Relaxed structures: V3Sn

In V3Sn, one Sn atom in 8 was replaced by Mg or Au. All runs used one cell of 32 atoms, in which the atoms and the lattice relaxed.

V3Sn (Pm-3n), relaxed in optPBE-vdW (VASP):
{"group": "Pm-3n", "cell": {"a": 4.969}, "sites": [["Sn", "2a", 0, 0, 0], ["V", "6d", 0, 0.25, 0.5]]}

Mg substituting for Sn in V3Sn (Pm-3n), 1 in 8, relaxed in r2SCAN (our DFT code):
{"group": "Im-3", "cell": {"a": 9.861}, "sites": [["Mg", "2a", 0, 0, 0], ["Sn", "6b", 0, 0, 0.5], ["Sn", "8c", 0.25, 0.25, 0.25], ["V", "24g", 0, 0.2482, 0.1245], ["V", "24g", 0, 0.2495, 0.3743]]}

Mg substituting for Sn in V3Sn (Pm-3n), 1 in 8, relaxed in PBEsol (our DFT code):
{"group": "Im-3", "cell": {"a": 9.79}, "sites": [["Mg", "2a", 0, 0, 0], ["Sn", "6b", 0, 0, 0.5], ["Sn", "8c", 0.25, 0.25, 0.25], ["V", "24g", 0, 0.2484, 0.1242], ["V", "24g", 0, 0.2495, 0.3741]]}

Mg substituting for Sn in V3Sn (Pm-3n), 1 in 8, relaxed in optPBE-vdW (VASP):
{"group": "Im-3", "cell": {"a": 9.926}, "sites": [["Mg", "2a", 0, 0, 0], ["Sn", "6b", 0, 0, 0.5], ["Sn", "8c", 0.25, 0.25, 0.25], ["V", "24g", 0, 0.247, 0.1242], ["V", "24g", 0, 0.2496, 0.3743]]}

Mg substituting for Sn in V3Sn (Pm-3n), 1 in 8, relaxed in r2SCAN+SOC (our DFT code):
{"group": "Im-3", "cell": {"a": 9.859}, "sites": [["Mg", "2a", 0, 0, 0], ["Sn", "6b", 0, 0, 0.5], ["Sn", "8c", 0.25, 0.25, 0.25], ["V", "24g", 0, 0.2482, 0.1245], ["V", "24g", 0, 0.2495, 0.3742]]}

Mg substituting for Sn in V3Sn (Pm-3n), 1 in 8, relaxed in HSE06 (our DFT code):
{"group": "Im-3", "cell": {"a": 9.809}, "sites": [["Mg", "2a", 0, 0, 0], ["Sn", "6b", 0, 0, 0.5], ["Sn", "8c", 0.25, 0.25, 0.25], ["V", "24g", 0, 0.2473, 0.1255], ["V", "24g", 0, 0.2501, 0.375]]}

Au substituting for Sn in V3Sn (Pm-3n), 1 in 8, relaxed in r2SCAN (our DFT code):
{"group": "Im-3", "cell": {"a": 9.844}, "sites": [["Au", "2a", 0, 0, 0], ["Sn", "6b", 0, 0, 0.5], ["Sn", "8c", 0.25, 0.25, 0.25], ["V", "24g", 0, 0.2476, 0.3727], ["V", "24g", 0, 0.2491, 0.1214]]}

Au substituting for Sn in V3Sn (Pm-3n), 1 in 8, relaxed in PBEsol (our DFT code):
{"group": "Im-3", "cell": {"a": 9.775}, "sites": [["Au", "2a", 0, 0, 0], ["Sn", "6b", 0, 0, 0.5], ["Sn", "8c", 0.25, 0.25, 0.25], ["V", "24g", 0, 0.2479, 0.3726], ["V", "24g", 0, 0.2486, 0.1214]]}

Au substituting for Sn in V3Sn (Pm-3n), 1 in 8, relaxed in optPBE-vdW (VASP):
{"group": "Im-3", "cell": {"a": 9.914}, "sites": [["Au", "2a", 0, 0, 0], ["Sn", "6b", 0, 0, 0.5], ["Sn", "8c", 0.25, 0.25, 0.25], ["V", "24g", 0, 0.2477, 0.3726], ["V", "24g", 0, 0.2489, 0.1214]]}

Au substituting for Sn in V3Sn (Pm-3n), 1 in 8, relaxed in r2SCAN+SOC (our DFT code):
{"group": "Im-3", "cell": {"a": 9.841}, "sites": [["Au", "2a", 0, 0, 0], ["Sn", "6b", 0, 0, 0.5], ["Sn", "8c", 0.25, 0.25, 0.25], ["V", "24g", 0, 0.2475, 0.3726], ["V", "24g", 0, 0.249, 0.1212]]}

Au substituting for Sn in V3Sn (Pm-3n), 1 in 8, relaxed in HSE06 (our DFT code):
{"group": "Im-3", "cell": {"a": 9.795}, "sites": [["Au", "2a", 0, 0, 0], ["Sn", "6b", 0, 0, 0.5], ["Sn", "8c", 0.25, 0.25, 0.25], ["V", "24g", 0, 0.2462, 0.3725], ["V", "24g", 0, 0.2504, 0.1215]]}
